Relaxed structures: Ba2LaNbO6

In Ba2LaNbO6, every La atom was replaced by Al, Sc or Nd. Each began in the structure of Ba2LaNbO6, and the atoms and the lattice relaxed within its symmetry.

Ba2ScNbO6 (Fm-3m), relaxed in PBE (VASP):
{"group": "Fm-3m", "cell": {"a": 8.308}, "sites": [["Ba", "8c", 0.25, 0.25, 0.25], ["Nb", "4b", 0, 0, 0.5], ["O", "24e", 0, 0, 0.2576], ["Sc", "4a", 0, 0, 0]]}

Ba2NdNbO6 (C2/m), spin-polarized, relaxed in PBE (VASP):
{"group": "C2/m", "cell": {"a": 10.53, "b": 6.084, "c": 6.132, "beta": 125.29}, "sites": [["Ba", "4i", 0.2489, 0, 0.2449], ["Nb", "2b", 0, 0.5, 0], ["Nd", "2c", 0, 0, 0.5], ["O", "4i", 0.2308, 0.5, 0.2876], ["O", "8j", 0.0304, 0.2667, 0.8004]]}
